Relaxed structures: Mg5S2Te3

Shear strain was applied to Mg5S2Te3 between [110] and [001]. The strain is the decrease of the right angle between them, in hundredths of a radian. Indices refer to the conventional cell of the ordered crystal (I-4m2). Only the atoms relaxed in the strained cells.

Mg5S2Te3 (I-4m2), relaxed in BLYP (VASP):
{"group": "I-4m2", "cell": {"a": 4.443, "c": 30.764}, "sites": [["Mg", "2b", 0, 0, 0.5], ["Mg", "4e", 0, 0, 0.0816], ["Mg", "4e", 0, 0, 0.3064], ["S", "4f", 0, 0.5, 0.5402], ["Te", "2d", 0, 0.5, 0.75], ["Te", "4f", 0, 0.5, 0.1375]]}

Mg5S2Te3 (I-4m2), relaxed in OFR2 (VASP):
{"group": "I-4m2", "cell": {"a": 4.365, "c": 29.446}, "sites": [["Mg", "2b", 0, 0, 0.5], ["Mg", "4e", 0, 0, 0.0796], ["Mg", "4e", 0, 0, 0.307], ["S", "4f", 0, 0.5, 0.5391], ["Te", "2d", 0, 0.5, 0.75], ["Te", "4f", 0, 0.5, 0.1362]]}

Mg5S2Te3 (I-4m2), relaxed in r2SCAN+D3(BJ) (VASP):
{"group": "I-4m2", "cell": {"a": 4.38, "c": 29.363}, "sites": [["Mg", "2b", 0, 0, 0.5], ["Mg", "4e", 0, 0, 0.0792], ["Mg", "4e", 0, 0, 0.3072], ["S", "4f", 0, 0.5, 0.5388], ["Te", "2d", 0, 0.5, 0.75], ["Te", "4f", 0, 0.5, 0.1359]]}

Mg5S2Te3 (I-4m2), relaxed in LDA (SIESTA):
{"group": "I-4m2", "cell": {"a": 4.419, "c": 28.781}, "sites": [["Mg", "2a", 0, 0, 0], ["Mg", "4e", 0, 0, 0.1924], ["Mg", "4e", 0, 0, 0.4219], ["S", "4f", 0, 0.5, 0.0379], ["Te", "2c", 0, 0.5, 0.25], ["Te", "4f", 0, 0.5, 0.635]]}

Mg5S2Te3 (I-4m2), +1.8% shear strain between [110] and [001], relaxed in r2SCAN (our DFT code):
{"group": "C2", "cell": {"a": 6.219, "b": 6.219, "c": 15.151, "beta": 100.81}, "sites": [["Mg", "2a", 0, 0.5009, 0], ["Mg", "4c", 0.0776, 0.0012, 0.16], ["Mg", "4c", 0.1922, 0.5025, 0.3862], ["S", "4c", 0.2119, 0.2494, 0.9215], ["Te", "2b", 0, 0.248, 0.5], ["Te", "4c", 0.1157, 0.7475, 0.7271]]}

Mg5S2Te3 (I-4m2), +1.8% shear strain between [110] and [001], relaxed in PBEsol (our DFT code):
{"group": "C2", "cell": {"a": 6.228, "b": 6.228, "c": 14.931, "beta": 101.0}, "sites": [["Mg", "2a", 0, 0.5009, 0], ["Mg", "4c", 0.0765, 0.0012, 0.1578], ["Mg", "4c", 0.1919, 0.5026, 0.3854], ["S", "4c", 0.2126, 0.2493, 0.9228], ["Te", "2b", 0, 0.248, 0.5], ["Te", "4c", 0.1166, 0.7474, 0.7286]]}

Mg5S2Te3 (I-4m2), +1.8% shear strain between [110] and [001], relaxed in BLYP (VASP):
{"group": "C2", "cell": {"a": 6.284, "b": 6.283, "c": 15.644, "beta": 100.55}, "sites": [["Mg", "2a", 0, 0.5009, 0], ["Mg", "4c", 0.0796, 0.0012, 0.1631], ["Mg", "4c", 0.1929, 0.5021, 0.3872], ["S", "4c", 0.2109, 0.2495, 0.9196], ["Te", "2b", 0, 0.2481, 0.5], ["Te", "4c", 0.1143, 0.7478, 0.725]]}

Mg5S2Te3 (I-4m2), +1.8% shear strain between [110] and [001], relaxed in OFR2 (VASP):
{"group": "C2", "cell": {"a": 6.174, "b": 6.173, "c": 14.986, "beta": 100.85}, "sites": [["Mg", "2a", 0, 0.5006, 0], ["Mg", "4c", 0.0761, 0.9997, 0.1591], ["Mg", "4c", 0.1904, 0.5042, 0.3857], ["S", "4c", 0.2123, 0.249, 0.9219], ["Te", "2b", 0, 0.2482, 0.5], ["Te", "4c", 0.1186, 0.7477, 0.7277]]}

Mg5S2Te3 (I-4m2), +1.8% shear strain between [110] and [001], relaxed in r2SCAN+D3(BJ) (VASP):
{"group": "C2", "cell": {"a": 6.195, "b": 6.195, "c": 14.951, "beta": 100.92}, "sites": [["Mg", "2a", 0, 0.501, 0], ["Mg", "4c", 0.0769, 0.0012, 0.1585], ["Mg", "4c", 0.1923, 0.5026, 0.3856], ["S", "4c", 0.2123, 0.2493, 0.9223], ["Te", "2b", 0, 0.2483, 0.5], ["Te", "4c", 0.1161, 0.7473, 0.7281]]}

Mg5S2Te3 (I-4m2), +1.8% shear strain between [110] and [001], relaxed in LDA (SIESTA):
{"group": "C2", "cell": {"a": 6.251, "b": 6.251, "c": 14.665, "beta": 101.27}, "sites": [["Mg", "2a", 0, 0.501, 0], ["Mg", "4c", 0.0762, 0.0014, 0.1562], ["Mg", "4c", 0.1919, 0.5024, 0.3847], ["S", "4c", 0.2131, 0.2493, 0.9243], ["Te", "2b", 0, 0.2481, 0.5], ["Te", "4c", 0.1167, 0.7474, 0.73]]}

Mg5S2Te3 (I-4m2), +3.6% shear strain between [110] and [001], relaxed in r2SCAN (our DFT code):
{"group": "C2", "cell": {"a": 6.22, "b": 6.219, "c": 15.097, "beta": 99.82}, "sites": [["Mg", "2a", 0, 0.5017, 0], ["Mg", "4c", 0.0753, 0.0024, 0.16], ["Mg", "4c", 0.1913, 0.505, 0.3862], ["S", "4c", 0.2131, 0.2487, 0.9215], ["Te", "2b", 0, 0.2459, 0.5], ["Te", "4c", 0.1179, 0.745, 0.7271]]}

Mg5S2Te3 (I-4m2), +3.6% shear strain between [110] and [001], relaxed in PBEsol (our DFT code):
{"group": "C2", "cell": {"a": 6.229, "b": 6.228, "c": 14.877, "beta": 100.01}, "sites": [["Mg", "2a", 0, 0.5019, 0], ["Mg", "4c", 0.0741, 0.0024, 0.1578], ["Mg", "4c", 0.191, 0.5053, 0.3854], ["S", "4c", 0.2138, 0.2486, 0.9228], ["Te", "2b", 0, 0.246, 0.5], ["Te", "4c", 0.1188, 0.7448, 0.7286]]}

Mg5S2Te3 (I-4m2), +3.6% shear strain between [110] and [001], relaxed in BLYP (VASP):
{"group": "C2", "cell": {"a": 6.285, "b": 6.283, "c": 15.59, "beta": 99.56}, "sites": [["Mg", "2a", 0, 0.5017, 0], ["Mg", "4c", 0.0775, 0.0023, 0.1631], ["Mg", "4c", 0.1921, 0.5042, 0.3872], ["S", "4c", 0.2119, 0.249, 0.9197], ["Te", "2b", 0, 0.2462, 0.5], ["Te", "4c", 0.1161, 0.7456, 0.725]]}

Mg5S2Te3 (I-4m2), +3.6% shear strain between [110] and [001], relaxed in OFR2 (VASP):
{"group": "C2", "cell": {"a": 6.174, "b": 6.173, "c": 14.933, "beta": 99.86}, "sites": [["Mg", "2a", 0, 0.5004, 0], ["Mg", "4c", 0.0745, 0.0006, 0.1589], ["Mg", "4c", 0.1888, 0.5078, 0.3857], ["S", "4c", 0.2135, 0.2473, 0.9221], ["Te", "2b", 0, 0.2464, 0.5], ["Te", "4c", 0.1212, 0.746, 0.7278]]}

Mg5S2Te3 (I-4m2), +3.6% shear strain between [110] and [001], relaxed in r2SCAN+D3(BJ) (VASP):
{"group": "C2", "cell": {"a": 6.196, "b": 6.195, "c": 14.898, "beta": 99.93}, "sites": [["Mg", "2a", 0, 0.5018, 0], ["Mg", "4c", 0.0748, 0.0025, 0.1585], ["Mg", "4c", 0.1916, 0.5052, 0.3857], ["S", "4c", 0.2134, 0.2485, 0.9223], ["Te", "2b", 0, 0.2462, 0.5], ["Te", "4c", 0.1181, 0.7448, 0.7281]]}

Mg5S2Te3 (I-4m2), +3.6% shear strain between [110] and [001], relaxed in LDA (SIESTA):
{"group": "C2", "cell": {"a": 6.252, "b": 6.251, "c": 14.611, "beta": 100.28}, "sites": [["Mg", "2a", 0, 0.502, 0], ["Mg", "4c", 0.0743, 0.0026, 0.1562], ["Mg", "4c", 0.1913, 0.5049, 0.3847], ["S", "4c", 0.2141, 0.2484, 0.9243], ["Te", "2b", 0, 0.2463, 0.5], ["Te", "4c", 0.1185, 0.7449, 0.73]]}

Mg5S2Te3 (I-4m2), +5.4% shear strain between [110] and [001], relaxed in r2SCAN (our DFT code):
{"group": "C2", "cell": {"a": 6.221, "b": 6.219, "c": 15.045, "beta": 98.82}, "sites": [["Mg", "2a", 0, 0.5027, 0], ["Mg", "4c", 0.073, 0.0036, 0.1599], ["Mg", "4c", 0.1906, 0.5075, 0.3861], ["S", "4c", 0.2143, 0.2481, 0.9215], ["Te", "2b", 0, 0.2439, 0.5], ["Te", "4c", 0.12, 0.7425, 0.7271]]}

Mg5S2Te3 (I-4m2), +5.4% shear strain between [110] and [001], relaxed in PBEsol (our DFT code):
{"group": "C2", "cell": {"a": 6.23, "b": 6.228, "c": 14.825, "beta": 99.02}, "sites": [["Mg", "2a", 0, 0.5028, 0], ["Mg", "4c", 0.0717, 0.0036, 0.1577], ["Mg", "4c", 0.1904, 0.5079, 0.3854], ["S", "4c", 0.215, 0.248, 0.9228], ["Te", "2b", 0, 0.2441, 0.5], ["Te", "4c", 0.121, 0.7421, 0.7285]]}

Mg5S2Te3 (I-4m2), +5.4% shear strain between [110] and [001], relaxed in BLYP (VASP):
{"group": "C2", "cell": {"a": 6.286, "b": 6.283, "c": 15.537, "beta": 98.56}, "sites": [["Mg", "2a", 0, 0.5026, 0], ["Mg", "4c", 0.0754, 0.0035, 0.1631], ["Mg", "4c", 0.1912, 0.5063, 0.3872], ["S", "4c", 0.213, 0.2485, 0.9197], ["Te", "2b", 0, 0.2442, 0.5], ["Te", "4c", 0.1179, 0.7434, 0.725]]}

Mg5S2Te3 (I-4m2), +5.4% shear strain between [110] and [001], relaxed in OFR2 (VASP):
{"group": "C2", "cell": {"a": 6.176, "b": 6.173, "c": 14.881, "beta": 98.86}, "sites": [["Mg", "2a", 0, 0.5022, 0], ["Mg", "4c", 0.0713, 0.0035, 0.1595], ["Mg", "4c", 0.1889, 0.5084, 0.386], ["S", "4c", 0.2151, 0.248, 0.9218], ["Te", "2b", 0, 0.243, 0.5], ["Te", "4c", 0.122, 0.7425, 0.7274]]}

Mg5S2Te3 (I-4m2), +5.4% shear strain between [110] and [001], relaxed in r2SCAN+D3(BJ) (VASP):
{"group": "C2", "cell": {"a": 6.197, "b": 6.195, "c": 14.846, "beta": 98.94}, "sites": [["Mg", "2a", 0, 0.5028, 0], ["Mg", "4c", 0.0727, 0.0038, 0.1586], ["Mg", "4c", 0.1909, 0.5077, 0.3857], ["S", "4c", 0.2145, 0.2478, 0.9223], ["Te", "2b", 0, 0.2442, 0.5], ["Te", "4c", 0.1201, 0.7422, 0.728]]}

Mg5S2Te3 (I-4m2), +5.4% shear strain between [110] and [001], relaxed in LDA (SIESTA):
{"group": "C2", "cell": {"a": 6.253, "b": 6.251, "c": 14.559, "beta": 99.29}, "sites": [["Mg", "2a", 0, 0.503, 0], ["Mg", "4c", 0.0723, 0.0039, 0.1561], ["Mg", "4c", 0.1906, 0.5073, 0.3846], ["S", "4c", 0.2151, 0.2476, 0.9244], ["Te", "2b", 0, 0.2443, 0.5], ["Te", "4c", 0.1203, 0.7425, 0.73]]}
